Triclinic KMnB3O6 from first principles

The starting structure is that of KZnB3O6 (P-1), with Zn replaced by Mn.

Method
VASP relaxed the atoms and the lattice in PBE+U, with PBE PAW potentials (B, O, K_sv, Mn_pv), a 520 eV cutoff, Gaussian smearing of 0.05 eV, U = 3.9 eV on Mn d and 4×4×4 k-points along the computed cell's own vectors. r2SCAN was run once at that geometry, with no U, from the same starting spins. The spins are collinear and spin–orbit coupling is left out, so no moment has an orbital part. An atom's moment is the part within a sphere round it, so the atoms' moments needn't add up to the cell's. In a test, such moments on V to Ni lay typically 0.2 to 0.4 μB from measured ordered moments. In a test, a search of spin orders like the one below ended with antiparallel spins for three in four known antiferromagnets, and with parallel ones for seven in eight ferromagnets.

Computing times, on virtual CPUs of a shared server
Method | k-points | Work | Runs | Total CPU time
PBE+U (VASP) | 4×4×4 | 1 cell of 22 atoms, relaxed | 5 | 2.8 h
r2SCAN (VASP) | 4×4×4 | 1 cell of 22 atoms, fixed geometry | 1 | 54 min
A total includes any relaxation, mostly from another method's geometry, and further runs for band edges, spin states, other properties or references, whose cells and meshes can differ.

The PBE+U formation energy is against the pure elements, each relaxed by the same method but with no U on Mn. It includes the fitted corrections of Wang et al. (2021) that the Materials Project uses: −0.687 eV for each O and −1.668 eV for each Mn. In a test on known compounds, such values lay typically 0.05 eV per atom from measured enthalpies, and over 0.18 in one case of ten. It doesn't show whether the crystal is stable against other compounds.

Structure
The crystal is triclinic (P-1). Its 22-atom cell in JSON:
{"lattice_angstrom": [[7.0348, -0.1651, -0.0341], [2.3756, 6.6359, -0.0524], [2.0796, 2.6173, 6.3811]], "species": ["B", "B", "B", "B", "B", "B", "O", "O", "O", "O", "O", "O", "O", "O", "O", "O", "O", "O", "K", "K", "Mn", "Mn"], "fractional": [[0.2427, 0.319, 0.4247], [0.7573, 0.681, 0.5753], [0.3011, 0.6748, 0.1687], [0.6989, 0.3252, 0.8313], [0.0911, 0.4961, 0.0951], [0.9089, 0.5039, 0.9049], [0.1328, 0.4188, 0.9197], [0.8672, 0.5812, 0.0803], [0.2774, 0.1523, 0.6049], [0.7226, 0.8477, 0.3951], [0.3799, 0.847, 0.1208], [0.6201, 0.153, 0.8792], [0.8075, 0.3297, 0.9609], [0.1925, 0.6703, 0.0391], [0.1276, 0.3207, 0.2951], [0.8724, 0.6793, 0.7049], [0.3311, 0.4987, 0.3583], [0.6689, 0.5013, 0.6417], [0.7365, 0.2177, 0.4129], [0.2635, 0.7823, 0.5871], [0.3198, 0.1455, 0.8737], [0.6802, 0.8545, 0.1263]]}

Spin moments in μB, in the same order of atoms:
PBE+U: 0.01 −0.01 0.00 0.00 0.00 0.00 0.01 −0.01 0.02 −0.02 −0.01 0.01 0.00 0.00 0.00 0.00 0.00 0.00 0.00 0.00 4.61 −4.61
r2SCAN: 0.01 −0.01 0.00 0.00 0.00 0.00 0.03 −0.03 0.04 −0.04 −0.01 0.01 0.00 0.00 0.00 0.00 0.00 0.00 0.00 0.00 4.52 −4.52

Results
Property | Method and value
Net spin moment of the 22-atom cell | PBE+U gives 0.00 μB, r2SCAN gives 0.00 μB
Formation energy | PBE+U gives −2.682 eV/atom
Volume | PBE+U gives 13.71 Å³ per atom

In PBE+U the state given has antiparallel spins that cancel, and a gap at the computed k-points. Its spins started with sizes of 5 μB on Mn. The crystal was first relaxed from a start with parallel spins, and one other pattern of signs was then tried at that geometry. That lay 6 meV per atom of Mn below the first state, so it was relaxed in its turn and is the one given. The first had parallel spins, with a net moment of 10.00 μB for this cell. So small a difference leaves the true order open. The relaxation kept the symmetry of the atoms and their starting spins. Any distortions of under 0.02 Å were then averaged out.